Y4Hf2As3P3 (Cm)

This crystal was derived from Y2HfP3 (P-3m1) by replacing 50% of the P by As in an ordered pattern.

How was it computed?
r2SCAN: meta-GGA DFT (VASP), gave the structure
PBEsol: plane-wave DFT (VASP), relaxed for itself
PET-OMat-S: machine-learned potential, relaxed for itself

Computing times, on virtual CPUs of a shared Intel Xeon server
Method | k-points | One run
r2SCAN (VASP) | 8×8×8 | 4.8 min on 16 CPUs
PBEsol (VASP) | 8×8×8 | 3 min on 12 CPUs
PET-OMat-S | n/a | under 1 s on 1 CPU
One run is the wall time to compute the 12-atom cell from scratch, at fixed geometry with those k-points, plus any analysis of its bands, orbitals and charges, which differs between methods.

The formation energy's elemental references include orthorhombic P. The density of states is a broadened average over interpolated bands, and can be 20% or more from the value at the Fermi level itself.

What does the calculation predict?
Property | r2SCAN | PBEsol | PET-OMat-S
Formation energy (eV/atom) | −1.657 | −1.480 | −1.440
Volume per atom (Å³) | 21.78 | 21.07 | 21.84
Bulk modulus (GPa) | n/a | n/a | 95
Density of states within 0.4 eV of E_F (states/eV per atom) | 0.25 | 0.27 | n/a

It has no band gap in r2SCAN, and the states at the Fermi level are mainly Hf d and Y d.

What is known of its stability?
At 0 K, PET-OMat-S finds no imaginary vibration in a supercell of 48 atoms. Its r2SCAN energy of mixing from Y2HfP3 and Y2HfAs3 in the P-3m1 structure is +8 meV/atom.

Where are the atoms?
data_Y4Hf2As3P3
_symmetry_space_group_name_H-M 'Cm'
_symmetry_Int_Tables_number 8
_cell_length_a 20.601
_cell_length_b 3.939
_cell_length_c 6.827
_cell_angle_alpha 90
_cell_angle_beta 109.35
_cell_angle_gamma 90
loop_
_atom_site_label
_atom_site_fract_x
_atom_site_fract_y
_atom_site_fract_z
As1 0.2515 0 0.2526
P1 0.7487 0 0.7476
P2 0.4264 0 0.7604
As2 0.9226 0 0.2554
P3 0.5747 0 0.2414
As3 0.0761 0 0.7428
Y1 0.1632 0 0.4944
Y2 0.6644 0 0.9998
Y3 0.8382 0 0.5145
Y4 0.3343 0 0.9912
Hf1 0.0002 0 0.0023
Hf2 0.4998 0 0.4975